Relaxed structures: Au8AgIn2

One point defect at a time was put into Au8AgIn2: Au vacancy (12-fold site); Ag interstitial. The perfect cell has 33 atoms. Its lattice was held, and the atoms relaxed.

A neutral Au vacancy (12-fold site) in Au8AgIn2 (Immm), 33-atom cell, relaxed in r2SCAN:
{"group": "Imm2", "cell": {"a": 8.629, "b": 12.09, "c": 11.997}, "sites": [["Ag", "2b", 0, 0.5, 0.0009], ["Ag", "4d", 0, 0.1598, 0.005], ["Au", "2a", 0, 0, 0.8267], ["Au", "4c", 0.2425, 0, 0.3343], ["Au", "4c", 0.2478, 0, 0.6632], ["Au", "4c", 0.2496, 0, 0.0017], ["Au", "4d", 0, 0.3294, 0.1747], ["Au", "4d", 0, 0.3316, 0.8265], ["Au", "8e", 0.2462, 0.3319, 0.9994], ["Au", "8e", 0.247, 0.3339, 0.3376], ["Au", "8e", 0.2497, 0.3353, 0.6648], ["In", "2b", 0, 0.5, 0.3494], ["In", "2b", 0, 0.5, 0.65], ["In", "4d", 0, 0.1564, 0.3453], ["In", "4d", 0, 0.1653, 0.6448]]}

A neutral Au vacancy (12-fold site) in Au8AgIn2 (Immm), 33-atom cell, relaxed in PBEsol:
{"group": "Imm2", "cell": {"a": 8.6, "b": 11.964, "c": 11.828}, "sites": [["Ag", "2b", 0, 0.5, 0.0016], ["Ag", "4d", 0, 0.1607, 0.0052], ["Au", "2a", 0, 0, 0.8266], ["Au", "4c", 0.2457, 0, 0.0017], ["Au", "4c", 0.2466, 0, 0.3341], ["Au", "4c", 0.2493, 0, 0.664], ["Au", "4d", 0, 0.3304, 0.1755], ["Au", "4d", 0, 0.332, 0.8264], ["Au", "8e", 0.2441, 0.3321, 0.9993], ["Au", "8e", 0.249, 0.1652, 0.1652], ["Au", "8e", 0.2493, 0.3338, 0.3368], ["In", "2b", 0, 0.5, 0.3515], ["In", "2b", 0, 0.5, 0.6479], ["In", "4d", 0, 0.1551, 0.345], ["In", "4d", 0, 0.1657, 0.6442]]}

A neutral Ag interstitial in Au8AgIn2 (Immm), 33-atom cell, relaxed in r2SCAN:
{"group": "Immm", "cell": {"a": 8.629, "b": 11.997, "c": 12.09}, "sites": [["Ag", "2c", 0, 0, 0.5], ["Ag", "2d", 0, 0.5, 0], ["Ag", "4j", 0, 0.5, 0.3306], ["Au", "4e", 0.2469, 0.5, 0.5], ["Au", "4h", 0, 0.3279, 0.5], ["Au", "8l", 0, 0.3288, 0.1622], ["Au", "8m", 0.2491, 0, 0.3323], ["Au", "8n", 0.2482, 0.1656, 0.5], ["Au", "16o", 0.2492, 0.1631, 0.166], ["In", "4g", 0, 0.1465, 0], ["In", "8l", 0, 0.1583, 0.3225]]}

A neutral Ag interstitial in Au8AgIn2 (Immm), 33-atom cell, relaxed in PBEsol:
{"group": "Immm", "cell": {"a": 8.6, "b": 11.828, "c": 11.964}, "sites": [["Ag", "2c", 0, 0, 0.5], ["Ag", "2d", 0, 0.5, 0], ["Ag", "4j", 0, 0.5, 0.3304], ["Au", "4e", 0.2437, 0.5, 0.5], ["Au", "4h", 0, 0.3271, 0.5], ["Au", "8l", 0, 0.3281, 0.1619], ["Au", "8m", 0.2482, 0.5, 0.1672], ["Au", "8n", 0.2492, 0.1658, 0.5], ["Au", "16o", 0.2489, 0.3363, 0.3339], ["In", "4g", 0, 0.145, 0], ["In", "8l", 0, 0.1566, 0.3219]]}
